LaTlS2 (R3m)

This crystal was derived from LaInS2 (R3m) by replacing In by Tl.

Structure relaxed by HSE06 in the program VASP. Also run on that structure: RPA@r2SCAN (VASP). Relaxed separately: r2SCAN (VASP).

Computing times, on virtual CPUs of a shared Intel Xeon server
Method | k-points | One run
HSE06 (VASP) | 5×5×5 | 5.5 min on 8 CPUs
r2SCAN (VASP) | 8×8×8 | 2.5 min on 1 CPU
r2SCAN+rVV10 (VASP) | 8×8×8 | 5.5 min on 1 CPU
SCAN0 (VASP) | 4×4×4 | 1.9 min on 16 CPUs
RPA@r2SCAN (VASP) | n/a | 27 min on 16 CPUs
One run is the wall time to compute the 4-atom cell from scratch, at fixed geometry with those k-points, plus any analysis of its bands, orbitals and charges, which differs between methods. Semilocal runs correct the energies, forces and stresses of HSE06 (VASP) and SCAN0 (VASP) for a coarse k-mesh, and a single run's time leaves them out. The RPA's time for a cell covers about twenty starts of its program, on the primitive cell and several k-meshes, which count as one run.

Spin-orbit coupling is left out of the properties listed below, though the crystal holds Tl. The formation energy's elemental references include the S8 molecule. The RPA's numerical error is about 5 meV per atom in a crystal with a clear gap and 15 in one without, or at times three times that, so it doesn't resolve smaller differences.

Property | HSE06 | r2SCAN | RPA@r2SCAN
Band gap (eV) | 2.62 | 2.27 | n/a
Formation energy (eV/atom) | −1.641 | −1.734 | −1.708
Volume per atom (Å³) | 29.73 | 29.60 | n/a
Harmonic-mean electron mass (m_e) | n/a | 1.985 | n/a
Harmonic-mean hole mass (m_e) | n/a | 0.48 | n/a

In HSE06 the gap is indirect. Local-orbital vdW-DF2 in the program SIESTA disagrees on the harmonic-mean electron mass, giving 2.742 m_e. SCAN0 typically makes a semiconductor's gap 0.7 eV too wide. The hybrid SCAN0 in the program VASP disagrees on the band gap, giving 3.43 eV.

At 0 K, PBEsol in the program VASP finds no imaginary vibration at the zone centre.

data_LaTlS2
_symmetry_space_group_name_H-M 'R3m'
_symmetry_Int_Tables_number 160
_cell_length_a 4.259
_cell_length_b 4.259
_cell_length_c 22.712
_cell_angle_alpha 90
_cell_angle_beta 90
_cell_angle_gamma 120
loop_
_atom_site_label
_atom_site_fract_x
_atom_site_fract_y
_atom_site_fract_z
S1 0 0 0.6031
S2 0 0 0.4049
Tl1 0 0 0.8284
La1 0 0 0.0009